Au4AlGa (Pmc21)

This crystal was built from Au2Al (Pnma) by making a 1 + 1 superlattice of Al and Ga (010) planes.

Method
The geometry is from r2SCAN (our DFT code, 500 eV cutoff) under symmetry constraints. Values from PBEsol (our DFT code) and the machine-learned potential PET-OMat-S follow a separate relaxation.

Computing times, on virtual CPUs of a shared AMD EPYC server
Method | k-points | One run
r2SCAN (our DFT code) | 10×5×4 | 3 min on 1 CPU
r2SCAN (VASP) | 10×5×4 | not given
PBEsol (our DFT code) | 10×5×4 | 99 s on 1 CPU
OFR2 (VASP) | 10×5×4 | not given
r2SCAN+SOC (our DFT code) | 10×5×4 | 2 min on 4 CPUs
HSE12 (our DFT code) | 10×5×4 | 2.8 min on 8 CPUs
HSE06 (our DFT code) | 10×5×4 | 2.1 min on 8 CPUs
PET-OMat-S | n/a | under 1 s on 1 CPU
One run is the wall time to compute the 12-atom cell from scratch, at fixed geometry with those k-points, plus any analysis of its bands, orbitals and charges, which differs between methods.

The density of states is a broadened average over interpolated bands, and can be 20% or more from the value at the Fermi level itself.

Properties
Formation energy (eV/atom): r2SCAN gives −0.211, PBEsol gives −0.256, PET-OMat-S gives −0.241
Volume per atom (Å³): r2SCAN gives 16.91, PBEsol gives 16.48, PET-OMat-S gives 17.35
Bulk modulus (GPa): PET-OMat-S gives 94
Density of states within 0.4 eV of E_F (states/eV per atom): r2SCAN gives 0.22, PBEsol gives 0.24

It has no band gap in r2SCAN. It has none in HSE12 or HSE06 either.

Stability
At 0 K, PET-OMat-S finds no imaginary vibration in a supercell of 24 atoms.

Structure
Orthorhombic, Pmc21 (No. 26), with a = 3.286 Å, b = 8.961 Å, c = 6.892 Å
Ga 2b (1/2, 0.037, 0.859)
Al 2a (0, 0.477, 0.143)
Au 2b (1/2, 0.366, 0.426), 2a (0, 0.126, 0.569), 2b (1/2, 0.671, 0.350), 2a (0, 0.188, 0.152)